Relaxed structures: Na2HCl

Biaxial strain was applied to Na2HCl in the (0001) plane. Positive strain is tensile. Indices refer to the conventional cell of the ordered crystal (R-3m). On the cubic axes of the simpler crystal in which H and Cl aren't told apart, (0001) is of the type {111}. The atoms and the rest of the lattice relaxed, so that the only stress is the imposed one.

Na2HCl (R-3m), relaxed in PBEsol (VASP):
{"group": "R-3m", "cell": {"a": 3.722, "c": 18.305}, "sites": [["Cl", "3b", 0, 0, 0.5], ["H", "3a", 0, 0, 0], ["Na", "6c", 0, 0, 0.2595]]}

Na2HCl (R-3m), -0.8% biaxial strain in the (0001) plane, relaxed in PBEsol (VASP):
{"group": "R-3m", "cell": {"a": 3.692, "c": 18.39}, "sites": [["Cl", "3b", 0, 0, 0.5], ["H", "3a", 0, 0, 0], ["Na", "6c", 0, 0, 0.2597]]}

Na2HCl (R-3m), -1.6% biaxial strain in the (0001) plane, relaxed in PBEsol (VASP):
{"group": "R-3m", "cell": {"a": 3.662, "c": 18.475}, "sites": [["Cl", "3b", 0, 0, 0.5], ["H", "3a", 0, 0, 0], ["Na", "6c", 0, 0, 0.2598]]}

Na2HCl (R-3m), -2.4% biaxial strain in the (0001) plane, relaxed in PBEsol (VASP):
{"group": "R-3m", "cell": {"a": 3.633, "c": 18.559}, "sites": [["Cl", "3b", 0, 0, 0.5], ["H", "3a", 0, 0, 0], ["Na", "6c", 0, 0, 0.26]]}

Na2HCl (R-3m), -2.4% biaxial strain in the (0001) plane, other dimensions held, relaxed in PBEsol (VASP):
{"group": "R-3m", "cell": {"a": 3.633, "c": 18.303}, "sites": [["Cl", "3b", 0, 0, 0.5], ["H", "3a", 0, 0, 0], ["Na", "6c", 0, 0, 0.2603]]}
